Monoclinic Mo2TaS6 from first principles

Mo2TaS6 was derived from Zr2TaS6 (C2/m) by replacing Zr by Mo.

How was it computed?
The geometry is from r2SCAN+rVV10 (our DFT code, 500 eV cutoff) under symmetry constraints. Single-point runs followed with the hybrid HSE06 (our DFT code). Values from rVV10 (our DFT code) follow a separate relaxation.

Computing times, on virtual CPUs of a shared AMD EPYC server
Method | k-points | One run
r2SCAN+rVV10 (our DFT code) | 9×9×4 | 93 s on 1 CPU
r2SCAN+rVV10 (VASP) | 9×9×4 | not given
rVV10 (our DFT code) | 9×9×4 | 44 s on 1 CPU
r2SCAN (our DFT code) | 9×9×4 | 2 min on 1 CPU
HSE06 (our DFT code) | 9×9×4 | 96 s on 8 CPUs
One run is the wall time to compute the 9-atom cell from scratch, at fixed geometry with those k-points, plus any analysis of its bands, orbitals and charges, which differs between methods.

A machine-learned potential finds that this structure, once disturbed, distorts and gains at least 14 meV per atom. The formation energy's elemental references include the S8 molecule. HSE06 tends to make a metal's bands too wide and its moments too large, so a GGA is often nearer to measurement. The density of states is a broadened average over interpolated bands, and can be 20% or more from the value at the Fermi level itself.

Where are the atoms?
data_Mo2TaS6
_symmetry_space_group_name_H-M 'C2/m'
_symmetry_Int_Tables_number 12
_cell_length_a 13.289
_cell_length_b 3.291
_cell_length_c 8.395
_cell_angle_alpha 90
_cell_angle_beta 111.25
_cell_angle_gamma 90
loop_
_atom_site_label
_atom_site_fract_x
_atom_site_fract_y
_atom_site_fract_z
S1 0.038 0 0.308
S2 0.316 0 0.3529
S3 0.6414 0 0.0371
Mo1 0.3115 0 0.6323
Ta1 0 0 0

What does the calculation predict?
Property | r2SCAN+rVV10 | HSE06 | rVV10
Formation energy (eV/atom) | −1.031 | n/a | −0.933
Volume per atom (Å³) | 19.01 | n/a | 19.41
Density of states at E_F (states/eV per atom) | 0.17 | 0.11 | 0.21

It has no band gap in r2SCAN+rVV10, and the states at the Fermi level are mainly S p and Mo d. It has none in HSE06 either.